Relaxed structures: SnSi6C7

A uniaxial stress strained SnSi6C7 along [0001]. Positive strain is tensile. Indices refer to the conventional cell of the ordered crystal (R3m). The atoms and the rest of the lattice relaxed, so that the only stress is the imposed one.

SnSi6C7 (R3m), -0.75% uniaxial strain along [0001], relaxed in PBEsol (VASP):
{"group": "R3m", "cell": {"a": 3.151, "c": 53.884}, "sites": [["C", "3a", 0, 0, 0.1576], ["C", "3a", 0, 0, 0.2501], ["C", "3a", 0, 0, 0.3882], ["C", "3a", 0, 0, 0.5371], ["C", "3a", 0, 0, 0.6757], ["C", "3a", 0, 0, 0.779], ["C", "3a", 0, 0, 0.9629], ["Si", "3a", 0, 0, 0.1925], ["Si", "3a", 0, 0, 0.285], ["Si", "3a", 0, 0, 0.572], ["Si", "3a", 0, 0, 0.7106], ["Si", "3a", 0, 0, 0.813], ["Si", "3a", 0, 0, 0.9978], ["Sn", "3a", 0, 0, 0.4286]]}

SnSi6C7 (R3m), -1.5% uniaxial strain along [0001], relaxed in PBEsol (VASP):
{"group": "R3m", "cell": {"a": 3.154, "c": 53.477}, "sites": [["C", "3a", 0, 0, 0.1575], ["C", "3a", 0, 0, 0.2501], ["C", "3a", 0, 0, 0.3881], ["C", "3a", 0, 0, 0.537], ["C", "3a", 0, 0, 0.6757], ["C", "3a", 0, 0, 0.7789], ["C", "3a", 0, 0, 0.9629], ["Si", "3a", 0, 0, 0.1925], ["Si", "3a", 0, 0, 0.285], ["Si", "3a", 0, 0, 0.5721], ["Si", "3a", 0, 0, 0.7107], ["Si", "3a", 0, 0, 0.8131], ["Si", "3a", 0, 0, 0.9978], ["Sn", "3a", 0, 0, 0.4286]]}

SnSi6C7 (R3m), -2.25% uniaxial strain along [0001], relaxed in PBEsol (VASP):
{"group": "R3m", "cell": {"a": 3.157, "c": 53.069}, "sites": [["C", "3a", 0, 0, 0.0372], ["C", "3a", 0, 0, 0.2211], ["C", "3a", 0, 0, 0.3243], ["C", "3a", 0, 0, 0.4631], ["C", "3a", 0, 0, 0.6119], ["C", "3a", 0, 0, 0.75], ["C", "3a", 0, 0, 0.8425], ["Si", "3a", 0, 0, 0.0021], ["Si", "3a", 0, 0, 0.1869], ["Si", "3a", 0, 0, 0.2892], ["Si", "3a", 0, 0, 0.4279], ["Si", "3a", 0, 0, 0.7149], ["Si", "3a", 0, 0, 0.8074], ["Sn", "3a", 0, 0, 0.5714]]}

SnSi6C7 (R3m), -2.25% uniaxial strain along [0001], other dimensions held, relaxed in PBEsol (VASP):
{"group": "R3m", "cell": {"a": 3.149, "c": 53.069}, "sites": [["C", "3a", 0, 0, 0.0372], ["C", "3a", 0, 0, 0.2211], ["C", "3a", 0, 0, 0.3243], ["C", "3a", 0, 0, 0.463], ["C", "3a", 0, 0, 0.6119], ["C", "3a", 0, 0, 0.75], ["C", "3a", 0, 0, 0.8425], ["Si", "3a", 0, 0, 0.0021], ["Si", "3a", 0, 0, 0.1869], ["Si", "3a", 0, 0, 0.2893], ["Si", "3a", 0, 0, 0.4279], ["Si", "3a", 0, 0, 0.7149], ["Si", "3a", 0, 0, 0.8074], ["Sn", "3a", 0, 0, 0.5714]]}
